Relaxed structures: CaCdBr4

A uniaxial stress strained CaCdBr4 along [001]. Positive strain is tensile. Indices refer to the conventional cell of the ordered crystal (P2/m). On the hexagonal axes of the simpler crystal in which Ca and Cd aren't told apart, [001] is of the type <10-10>. The atoms and the rest of the lattice relaxed, so that the only stress is the imposed one.

CaCdBr4 (P2/m), -3% uniaxial strain along [001], relaxed in PBE+D3(BJ):
{"group": "P2/m", "cell": {"a": 6.362, "b": 4.134, "c": 6.859, "beta": 91.42}, "sites": [["Br", "2m", 0.2562, 0, 0.6752], ["Br", "2n", 0.2508, 0.5, 0.1593], ["Ca", "1f", 0, 0.5, 0.5], ["Cd", "1a", 0, 0, 0]]}

CaCdBr4 (P2/m), -1.5% uniaxial strain along [001], relaxed in PBE+D3(BJ):
{"group": "P2/m", "cell": {"a": 6.334, "b": 4.115, "c": 6.965, "beta": 90.84}, "sites": [["Br", "2m", 0.2559, 0, 0.6747], ["Br", "2n", 0.25, 0.5, 0.1585], ["Ca", "1f", 0, 0.5, 0.5], ["Cd", "1a", 0, 0, 0]]}

CaCdBr4 (P2/m), +1.5% uniaxial strain along [001], relaxed in PBE+D3(BJ):
{"group": "P2/m", "cell": {"a": 6.269, "b": 4.082, "c": 7.177, "beta": 90.07}, "sites": [["Br", "2m", 0.2552, 0, 0.326], ["Br", "2n", 0.2483, 0.5, 0.8428], ["Ca", "1f", 0, 0.5, 0.5], ["Cd", "1a", 0, 0, 0]]}

CaCdBr4 (P2/m), +3% uniaxial strain along [001], relaxed in PBE+D3(BJ):
{"group": "P2/m", "cell": {"a": 6.235, "b": 4.068, "c": 7.283, "beta": 90.4}, "sites": [["Br", "2m", 0.2549, 0, 0.3263], ["Br", "2n", 0.2475, 0.5, 0.8432], ["Ca", "1f", 0, 0.5, 0.5], ["Cd", "1a", 0, 0, 0]]}

CaCdBr4 (P2/m), +3% uniaxial strain along [001], other dimensions held, relaxed in PBE+D3(BJ):
{"group": "P2/m", "cell": {"a": 6.302, "b": 4.097, "c": 7.283, "beta": 90.36}, "sites": [["Br", "2m", 0.2515, 0, 0.6761], ["Br", "2n", 0.2448, 0.5, 0.1587], ["Ca", "1f", 0, 0.5, 0.5], ["Cd", "1a", 0, 0, 0]]}
